Relaxed structures: Mo2SSe2Te

One point defect at a time was put into Mo2SSe2Te: Te vacancy; S-on-Te antisite; Mo-on-Te antisite. The perfect cell has 24 atoms. Its lattice was held, and the atoms relaxed.

Mo2SSe2Te (R3m), relaxed in r2SCAN+rVV10:
{"group": "R3m", "cell": {"a": 3.329, "c": 39.387}, "sites": [["Mo", "3a", 0, 0, 0.3363], ["Mo", "3a", 0, 0, 0.8342], ["S", "3a", 0, 0, 0.2054], ["Se", "3a", 0, 0, 0.1252], ["Se", "3a", 0, 0, 0.7111], ["Te", "3a", 0, 0, 0.6215]]}

Mo2SSe2Te (R3m), relaxed in rVV10:
{"group": "R3m", "cell": {"a": 3.382, "c": 39.373}, "sites": [["Mo", "3a", 0, 0, 0.1657], ["Mo", "3a", 0, 0, 0.6637], ["S", "3a", 0, 0, 0.794], ["Se", "3a", 0, 0, 0.2882], ["Se", "3a", 0, 0, 0.8754], ["Te", "3a", 0, 0, 0.3793]]}

A neutral Te vacancy in Mo2SSe2Te (R3m), 24-atom cell, relaxed in r2SCAN+rVV10:
{"group": "R3m", "cell": {"a": 6.658, "c": 39.387}, "sites": [["Mo", "3a", 0, 0, 0.1641], ["Mo", "3a", 0, 0, 0.6653], ["Mo", "9b", 0.1667, 0.3334, 0.9988], ["Mo", "9b", 0.1752, 0.3504, 0.4973], ["S", "3a", 0, 0, 0.2943], ["S", "9b", 0.1673, 0.3347, 0.6275], ["Se", "3a", 0, 0, 0.3744], ["Se", "3a", 0, 0, 0.7876], ["Se", "9b", 0.0003, 0.5002, 0.3743], ["Se", "9b", 0.1702, 0.3404, 0.1235], ["Te", "9b", 0.0007, 0.5004, 0.8787]]}

A neutral Te vacancy in Mo2SSe2Te (R3m), 24-atom cell, relaxed in rVV10:
{"group": "R3m", "cell": {"a": 6.763, "c": 39.373}, "sites": [["Mo", "3a", 0, 0, 0.3357], ["Mo", "3a", 0, 0, 0.835], ["Mo", "9b", 0, 0.5, 0.8347], ["Mo", "9b", 0.018, 0.509, 0.3359], ["S", "3a", 0, 0, 0.2063], ["S", "9b", 0.0016, 0.5008, 0.2065], ["Se", "3a", 0, 0, 0.125], ["Se", "3a", 0, 0, 0.7132], ["Se", "9b", 0.0068, 0.5034, 0.7104], ["Se", "9b", 0.1669, 0.3337, 0.4584], ["Te", "9b", 0.1669, 0.3338, 0.9537]]}

A neutral S-on-Te antisite in Mo2SSe2Te (R3m), 24-atom cell, relaxed in r2SCAN+rVV10:
{"group": "R3m", "cell": {"a": 6.658, "c": 39.387}, "sites": [["Mo", "3a", 0, 0, 0.1647], ["Mo", "3a", 0, 0, 0.6655], ["Mo", "9b", 0.1667, 0.3334, 0.9991], ["Mo", "9b", 0.1707, 0.3414, 0.4981], ["S", "3a", 0, 0, 0.2946], ["S", "3a", 0, 0, 0.8694], ["S", "9b", 0.1674, 0.3348, 0.6277], ["Se", "3a", 0, 0, 0.3747], ["Se", "3a", 0, 0, 0.7883], ["Se", "9b", 0.0004, 0.5002, 0.3746], ["Se", "9b", 0.1673, 0.3345, 0.1237], ["Te", "9b", 0.1669, 0.3338, 0.2128]]}

A neutral S-on-Te antisite in Mo2SSe2Te (R3m), 24-atom cell, relaxed in rVV10:
{"group": "R3m", "cell": {"a": 6.763, "c": 39.373}, "sites": [["Mo", "3a", 0, 0, 0.3352], ["Mo", "3a", 0, 0, 0.8348], ["Mo", "9b", 0, 0.5, 0.8344], ["Mo", "9b", 0.0084, 0.5042, 0.3351], ["S", "3a", 0, 0, 0.206], ["S", "3a", 0, 0, 0.6301], ["S", "9b", 0.0017, 0.5008, 0.2062], ["Se", "3a", 0, 0, 0.1246], ["Se", "3a", 0, 0, 0.7125], ["Se", "9b", 0.0012, 0.5006, 0.7103], ["Se", "9b", 0.1669, 0.3338, 0.4581], ["Te", "9b", 0.0005, 0.5002, 0.6196]]}

A neutral Mo-on-Te antisite in Mo2SSe2Te (R3m), 24-atom cell, spin-polarized, relaxed in r2SCAN+rVV10:
{"group": "R3m", "cell": {"a": 6.658, "c": 39.387}, "sites": [["Mo", "3a", 0, 0, 0.165], ["Mo", "3a", 0, 0, 0.6638], ["Mo", "3a", 0, 0, 0.8797], ["Mo", "9b", 0.1669, 0.3339, 0.9982], ["Mo", "9b", 0.1741, 0.3481, 0.4981], ["S", "3a", 0, 0, 0.2939], ["S", "9b", 0.1694, 0.3389, 0.6266], ["Se", "3a", 0, 0, 0.374], ["Se", "3a", 0, 0, 0.7882], ["Se", "9b", 0, 0.5, 0.7905], ["Se", "9b", 0.0021, 0.5011, 0.3734], ["Te", "9b", 0.0025, 0.5013, 0.8801]]}

A neutral Mo-on-Te antisite in Mo2SSe2Te (R3m), 24-atom cell, spin-polarized, relaxed in rVV10:
{"group": "R3m", "cell": {"a": 6.763, "c": 39.373}, "sites": [["Mo", "3a", 0, 0, 0.3352], ["Mo", "3a", 0, 0, 0.6207], ["Mo", "3a", 0, 0, 0.8362], ["Mo", "9b", 0.0005, 0.5003, 0.835], ["Mo", "9b", 0.017, 0.5085, 0.3354], ["S", "3a", 0, 0, 0.2063], ["S", "9b", 0.0059, 0.503, 0.207], ["Se", "3a", 0, 0, 0.1251], ["Se", "3a", 0, 0, 0.7132], ["Se", "9b", 0.1668, 0.3336, 0.0438], ["Se", "9b", 0.1677, 0.3354, 0.459], ["Te", "9b", 0.1678, 0.3356, 0.9525]]}
